Relaxed structures: Pb7STe6

One point defect at a time was put into Pb7STe6: Pb-on-Te antisite (site 2 of 3); Pb vacancy (site 1 of 4); Pb vacancy (site 2 of 4). The perfect cell has 28 atoms. Its lattice was held, and the atoms relaxed.

Pb7STe6 (P-1), relaxed in r2SCAN+rVV10:
{"group": "P-1", "cell": {"a": 4.538, "b": 7.862, "c": 13.577, "alpha": 95.77, "beta": 90.01, "gamma": 106.77}, "sites": [["Pb", "1f", 0.5, 0, 0.5], ["Pb", "2i", 0.0737, 0.148, 0.7997], ["Pb", "2i", 0.2126, 0.4249, 0.3566], ["Pb", "2i", 0.3709, 0.7429, 0.9364], ["S", "1a", 0, 0, 0], ["Te", "2i", 0.1427, 0.2854, 0.578], ["Te", "2i", 0.275, 0.5498, 0.1388], ["Te", "2i", 0.4335, 0.8671, 0.7173]]}

A neutral Pb-on-Te antisite (site 2 of 3) in Pb7STe6 (P-1), 28-atom cell, relaxed in r2SCAN:
28
Lattice="-7.5715 2.2856 0.011 -0.0019 9.1361 0.0001 1.3954 4.5677 -13.6022" pbc="T T T"
Pb -4.326 9.233 -12.68
Pb -4.238 13.755 -12.665
Te -2.197 11.419 -11.76
Te -2.169 6.821 -11.745
Pb -0.041 4.596 -10.773
Pb -0.008 9.167 -10.788
Te -5.557 9.129 -9.782
Te -5.552 13.695 -9.783
Pb -3.438 11.408 -8.765
Pb -3.451 6.875 -8.706
Te -1.331 4.541 -7.899
Te -1.341 9.133 -7.909
Pb -6.835 4.564 -6.765
Pb 0.653 6.804 -6.735
Te -4.793 6.845 -5.806
Te -4.774 11.385 -5.79
Pb -2.805 4.506 -4.808
Pb -2.683 9.092 -4.771
Te -0.615 2.262 -3.89
Pb -0.62 6.769 -3.902
Pb -6.25 6.858 -2.585
Pb -6.293 11.469 -2.614
Te -4.049 4.506 -1.965
Te -4.007 9.091 -1.926
Pb -1.774 7.093 -0.915
Pb -1.873 2.362 -0.838
S -7.556 2.333 -0.073
S -7.538 6.722 -0.023

A neutral Pb-on-Te antisite (site 2 of 3) in Pb7STe6 (P-1), 28-atom cell, relaxed in PBEsol:
28
Lattice="-7.469 2.2558 0.0143 -0.0036 9.0115 -0.004 1.3836 4.5112 -13.4062" pbc="T T T"
S -6.067 11.237 -13.379
Pb -4.269 9.048 -12.531
Pb -4.241 13.536 -12.548
Te -2.172 11.274 -11.575
Te -2.174 6.76 -11.543
Pb -0.016 4.52 -10.699
Pb -0.004 9.023 -10.717
Te -5.486 9.014 -9.604
Te -5.487 13.521 -9.624
Pb -3.416 6.759 -8.585
Pb -3.404 11.265 -8.632
Te -1.317 4.488 -7.772
Te -1.335 9.021 -7.788
Pb -6.753 4.506 -6.681
Pb 0.659 6.758 -6.686
Te -4.759 6.771 -5.655
Te -4.738 11.24 -5.65
Pb -2.68 4.479 -4.769
Pb -2.637 8.988 -4.777
Te -0.593 2.251 -3.799
Pb -0.602 6.72 -3.843
Pb -6.124 6.776 -2.602
Pb -6.167 11.279 -2.596
Te -3.937 4.512 -1.892
Te -3.907 9.001 -1.878
Pb -1.761 6.825 -0.873
Pb -1.858 2.269 -0.835
S 0.001 0.044 -0.006

A neutral Pb-on-Te antisite (site 2 of 3) in Pb7STe6 (P-1), 28-atom cell, relaxed in r2SCAN+rVV10:
28
Lattice="-7.5275 2.2689 0.0156 0.0001 9.0757 -0.0008 1.3971 4.539 -13.5055" pbc="T T T"
Pb -4.295 9.145 -12.599
Pb -4.238 13.637 -12.605
Te -2.182 11.343 -11.661
Te -2.17 6.789 -11.646
Pb -0.002 9.093 -10.759
Pb -0.028 4.556 -10.735
Te -5.524 9.068 -9.695
Te -5.519 13.61 -9.7
Pb -3.434 6.82 -8.65
Pb -3.423 11.33 -8.701
Te -1.324 4.511 -7.834
Te -1.33 9.078 -7.844
Pb -6.798 4.528 -6.724
Pb 0.65 6.767 -6.699
Te -4.77 6.806 -5.726
Te -4.749 11.315 -5.712
Pb -2.745 4.492 -4.793
Pb -2.654 9.036 -4.769
Pb -0.609 6.743 -3.864
Te -0.6 2.258 -3.843
Pb -6.188 6.821 -2.603
Pb -6.225 11.381 -2.6
Te -4 4.501 -1.929
Te -3.959 9.048 -1.896
Pb -1.755 6.983 -0.898
Pb -1.866 2.329 -0.837
S -7.51 2.313 -0.03
S -7.503 6.726 0.005

A neutral Pb vacancy (site 1 of 4) in Pb7STe6 (P-1), 28-atom cell, relaxed in r2SCAN:
27
Lattice="-7.5715 2.2856 0.011 -0.0019 9.1361 0.0001 1.3954 4.5677 -13.6022" pbc="T T T"
Pb -4.309 13.728 -12.851
Pb -4.362 9.316 -12.763
Te -2.131 6.806 -11.716
Te -2.164 11.387 -11.686
Pb -0.015 4.592 -10.781
Pb -0.084 9.136 -10.693
Te -5.502 9.103 -9.762
Te -5.515 13.656 -9.729
Pb -3.421 6.855 -8.681
Pb -3.445 11.422 -8.655
Te -1.298 4.534 -7.862
Te -1.321 9.113 -7.857
Pb -6.677 4.561 -6.666
Pb -6.863 9.185 -6.722
Te -4.762 6.859 -5.796
Te -4.784 11.389 -5.752
Pb -2.755 4.597 -4.809
Te -0.636 2.252 -3.867
Te -0.671 6.857 -3.863
Pb -6.376 6.869 -2.769
Pb -6.272 11.435 -2.677
Te -3.982 4.532 -1.909
Te -3.993 9.122 -1.941
Pb -2.034 2.254 -0.928
Pb -1.964 6.998 -0.88
S -7.444 6.823 -0.107
S -7.54 11.338 -0.076

A neutral Pb vacancy (site 1 of 4) in Pb7STe6 (P-1), 28-atom cell, relaxed in PBEsol:
27
Lattice="-7.469 2.2558 0.0143 -0.0036 9.0115 -0.004 1.3836 4.5112 -13.4062" pbc="T T T"
Pb -4.219 13.505 -12.654
Pb -4.304 9.076 -12.588
Te -2.165 6.758 -11.537
Te -2.177 11.27 -11.507
Pb 0.022 4.513 -10.721
Pb -0.034 9.018 -10.596
Te -5.45 9.003 -9.598
Te -5.444 13.526 -9.591
Pb -3.39 11.257 -8.55
Pb -3.34 6.775 -8.537
Te -1.276 4.478 -7.736
Te -1.272 9.045 -7.747
Pb -6.56 4.5 -6.554
Pb -6.776 9.034 -6.642
Te -4.689 6.827 -5.644
Te -4.695 11.204 -5.607
Pb -2.676 4.524 -4.786
Te -0.68 2.187 -3.82
Te -0.7 6.826 -3.804
Pb -6.296 6.776 -2.76
Pb -6.113 11.259 -2.682
Te -3.947 4.518 -1.88
Te -3.953 8.975 -1.936
Pb -1.934 2.219 -0.895
Pb -1.908 6.796 -0.867
S -7.442 6.735 -0.079
S -0.006 0.012 -0.017

A neutral Pb vacancy (site 1 of 4) in Pb7STe6 (P-1), 28-atom cell, relaxed in r2SCAN+rVV10:
27
Lattice="-7.5275 2.2689 0.0156 0.0001 9.0757 -0.0008 1.3971 4.539 -13.5055" pbc="T T T"
Pb -4.343 9.163 -12.682
Pb -4.25 13.598 -12.747
Te -2.149 6.788 -11.629
Te -2.173 11.342 -11.596
Pb 0.017 4.546 -10.773
Pb -0.057 9.076 -10.631
Te -5.48 9.062 -9.678
Te -5.481 13.599 -9.656
Pb -3.372 6.814 -8.606
Pb -3.408 11.338 -8.605
Te -1.284 4.511 -7.797
Te -1.298 9.087 -7.782
Pb -6.818 9.101 -6.68
Pb -6.612 4.529 -6.603
Te -4.72 6.855 -5.714
Te -4.731 11.292 -5.665
Pb -2.709 4.559 -4.803
Te -0.664 2.214 -3.848
Te -0.684 6.855 -3.832
Pb -6.344 6.818 -2.762
Pb -6.188 11.345 -2.689
Te -3.965 4.536 -1.892
Te -3.977 9.047 -1.942
Pb -1.974 2.221 -0.909
Pb -1.949 6.877 -0.88
S -7.456 6.774 -0.092
S -7.518 11.347 -0.022

A neutral Pb vacancy (site 2 of 4) in Pb7STe6 (P-1), 28-atom cell, relaxed in r2SCAN:
27
Lattice="-7.5715 2.2856 0.011 -0.0019 9.1361 0.0001 1.3954 4.5677 -13.6022" pbc="T T T"
Pb -4.283 13.693 -12.71
Pb -4.339 9.139 -12.642
Te -2.19 6.859 -11.702
Te -2.218 11.424 -11.667
Pb 0.051 4.582 -10.838
Pb 0.054 9.126 -10.849
Te -5.577 9.137 -9.764
Te -5.555 13.712 -9.74
Pb -3.44 6.876 -8.716
Pb -3.264 11.375 -8.664
Te -1.341 4.571 -7.856
Te -1.303 9.098 -7.833
Pb 0.698 2.284 -6.801
Te -4.875 6.891 -5.758
Te -4.837 11.418 -5.735
Pb -2.914 4.614 -4.927
Pb -2.738 9.113 -4.875
Te -0.623 2.277 -3.851
Te -0.601 6.852 -3.828
Pb -6.229 11.408 -2.753
Pb -6.232 6.864 -2.742
Te -3.96 4.566 -1.924
Te -3.988 9.13 -1.889
Pb -1.895 2.296 -0.881
Pb -1.839 6.851 -0.949
S 0 0 0
S -0.001 4.568 0

A neutral Pb vacancy (site 2 of 4) in Pb7STe6 (P-1), 28-atom cell, relaxed in PBEsol:
27
Lattice="-7.469 2.2558 0.0143 -0.0036 9.0115 -0.004 1.3836 4.5112 -13.4062" pbc="T T T"
Pb -4.234 13.519 -12.542
Pb -4.287 9.019 -12.437
Te -2.158 6.763 -11.516
Te -2.165 11.283 -11.529
Pb 0.057 4.523 -10.673
Pb 0.043 9.014 -10.71
Te -5.449 13.506 -9.588
Te -5.503 9.047 -9.543
Pb -3.42 6.792 -8.575
Pb -3.192 11.222 -8.534
Te -1.289 4.558 -7.711
Te -1.238 8.937 -7.725
Pb 0.692 2.256 -6.703
Te -4.851 6.842 -5.671
Te -4.8 11.22 -5.685
Pb -2.897 4.556 -4.862
Pb -2.669 8.987 -4.821
Te -0.586 6.732 -3.853
Te -0.64 2.272 -3.807
Pb -6.132 6.765 -2.686
Pb -6.146 11.255 -2.723
Te -3.924 4.496 -1.867
Te -3.931 9.015 -1.88
Pb -1.802 6.76 -0.959
Pb -1.855 2.259 -0.854
S 0 0 0
S -0.002 4.506 -0.002

A neutral Pb vacancy (site 2 of 4) in Pb7STe6 (P-1), 28-atom cell, relaxed in r2SCAN+rVV10:
27
Lattice="-7.5275 2.2689 0.0156 0.0001 9.0757 -0.0008 1.3971 4.539 -13.5055" pbc="T T T"
Pb -4.253 13.611 -12.624
Pb -4.311 9.08 -12.537
Te -2.17 6.813 -11.611
Te -2.183 11.353 -11.596
Pb 0.057 9.072 -10.776
Pb 0.058 4.556 -10.745
Te -5.498 13.61 -9.661
Te -5.535 9.091 -9.643
Pb -3.425 6.836 -8.643
Pb -3.219 11.301 -8.595
Te -1.303 4.572 -7.775
Te -1.26 9.012 -7.771
Pb 0.699 2.27 -6.753
Te -4.87 6.871 -5.72
Te -4.827 11.312 -5.716
Pb -2.912 4.582 -4.895
Pb -2.705 9.048 -4.847
Te -0.633 2.274 -3.829
Te -0.596 6.792 -3.848
Pb -6.188 6.811 -2.714
Pb -6.188 11.328 -2.745
Te -3.948 4.531 -1.894
Te -3.96 9.071 -1.88
Pb -1.82 6.803 -0.954
Pb -1.878 2.272 -0.866
S 0 0 0
S 0 4.538 0
